Relaxed structures: CdSnAsSb

In CdSnAsSb, a fraction x of the Sb atoms was replaced by Bi. Every composition used one cell of 8 atoms with 2 of these sites, and the atoms and the lattice relaxed.

CdSnAsSb (I212121), relaxed in r2SCAN+SOC (our DFT code):
{"group": "I2_12_12_1", "cell": {"a": 6.315, "b": 6.381, "c": 12.531}, "sites": [["As", "4b", 0.25, 0.009, 0], ["Cd", "4c", 0, 0.25, 0.6126], ["Sb", "4a", 0.2432, 0.5, 0.75], ["Sn", "4c", 0, 0.25, 0.1187]]}

CdSnAsSb (I212121), relaxed in HSE06 (our DFT code):
{"group": "I2_12_12_1", "cell": {"a": 6.309, "b": 6.374, "c": 12.512}, "sites": [["As", "4b", 0.25, 0.0105, 0], ["Cd", "4c", 0, 0.25, 0.6135], ["Sb", "4a", 0.2454, 0.5, 0.75], ["Sn", "4c", 0, 0.25, 0.1188]]}

CdSnAsSb (I212121), relaxed in CAM-B3LYP (our DFT code):
{"group": "I2_12_12_1", "cell": {"a": 6.313, "b": 6.36, "c": 12.503}, "sites": [["As", "4b", 0.25, 0.0102, 0], ["Cd", "4c", 0, 0.25, 0.6154], ["Sb", "4a", 0.2483, 0.5, 0.75], ["Sn", "4c", 0, 0.25, 0.1183]]}

CdSnAsSb (I212121), relaxed in LDA (CP2K):
{"group": "I2_12_12_1", "cell": {"a": 6.219, "b": 6.272, "c": 12.338}, "sites": [["As", "4b", 0.25, 0.0066, 0], ["Cd", "4c", 0, 0.25, 0.613], ["Sb", "4a", 0.2427, 0.5, 0.75], ["Sn", "4c", 0, 0.25, 0.1189]]}

Cd2Sn2As2BiSb (C2), relaxed in PBEsol (our DFT code):
{"group": "C2", "cell": {"a": 14.143, "b": 6.245, "c": 6.41, "beta": 116.85}, "sites": [["As", "4c", 0.2464, 0.0117, 0.7351], ["Bi", "2b", 0, 0.4676, 0.5], ["Cd", "4c", 0.1449, 0.2492, 0.9165], ["Sb", "2a", 0, 0.0085, 0], ["Sn", "4c", 0.1294, 0.7511, 0.3833]]}

Cd2Sn2As2BiSb (C2), relaxed in r2SCAN+SOC (our DFT code):
{"group": "C2", "cell": {"a": 14.23, "b": 6.304, "c": 6.442, "beta": 116.77}, "sites": [["As", "4c", 0.2474, 0.4889, 0.7604], ["Bi", "2b", 0, 0.0272, 0.5], ["Cd", "4c", 0.1446, 0.253, 0.3745], ["Sb", "2a", 0, 0.4934, 0], ["Sn", "4c", 0.1301, 0.7479, 0.8766]]}

Cd2Sn2As2BiSb (C2), relaxed in HSE06 (our DFT code):
{"group": "C2", "cell": {"a": 14.197, "b": 6.305, "c": 6.454, "beta": 116.99}, "sites": [["As", "4c", 0.2474, 0.0091, 0.7333], ["Bi", "2b", 0, 0.4777, 0.5], ["Cd", "4c", 0.143, 0.248, 0.9109], ["Sb", "2a", 0, 0.0039, 0], ["Sn", "4c", 0.1304, 0.7521, 0.3828]]}

Cd2Sn2As2BiSb (C2), relaxed in CAM-B3LYP (our DFT code):
{"group": "C2", "cell": {"a": 14.142, "b": 6.332, "c": 6.42, "beta": 116.98}, "sites": [["As", "4c", 0.2485, 0.0067, 0.7354], ["Bi", "2b", 0, 0.4848, 0.5], ["Cd", "4c", 0.1404, 0.247, 0.9046], ["Sb", "2a", 0, 0.002, 0], ["Sn", "4c", 0.131, 0.753, 0.3824]]}

Cd2Sn2As2BiSb (C2), relaxed in LDA (CP2K):
{"group": "C2", "cell": {"a": 13.973, "b": 6.21, "c": 6.337, "beta": 116.94}, "sites": [["As", "4c", 0.2476, 0.0083, 0.7371], ["Bi", "2b", 0, 0.4771, 0.5], ["Cd", "4c", 0.1427, 0.248, 0.909], ["Sb", "2a", 0, 0.0065, 0], ["Sn", "4c", 0.1302, 0.752, 0.3823]]}

CdSnAsBi (I212121), relaxed in PBEsol (our DFT code):
{"group": "I2_12_12_1", "cell": {"a": 6.216, "b": 6.467, "c": 12.827}, "sites": [["As", "4b", 0.25, 0.0166, 0], ["Bi", "4a", 0.2192, 0.5, 0.75], ["Cd", "4c", 0, 0.25, 0.598], ["Sn", "4c", 0, 0.25, 0.1221]]}

CdSnAsBi (I212121), relaxed in r2SCAN+SOC (our DFT code):
{"group": "I2_12_12_1", "cell": {"a": 6.294, "b": 6.486, "c": 12.944}, "sites": [["As", "4b", 0.25, 0.0172, 0], ["Bi", "4a", 0.2229, 0.5, 0.75], ["Cd", "4c", 0, 0.25, 0.5985], ["Sn", "4c", 0, 0.25, 0.1209]]}

CdSnAsBi (I212121), relaxed in HSE06 (our DFT code):
{"group": "I2_12_12_1", "cell": {"a": 6.289, "b": 6.518, "c": 12.822}, "sites": [["As", "4b", 0.25, 0.0182, 0], ["Bi", "4a", 0.2286, 0.5, 0.75], ["Cd", "4c", 0, 0.25, 0.6009], ["Sn", "4c", 0, 0.25, 0.1205]]}
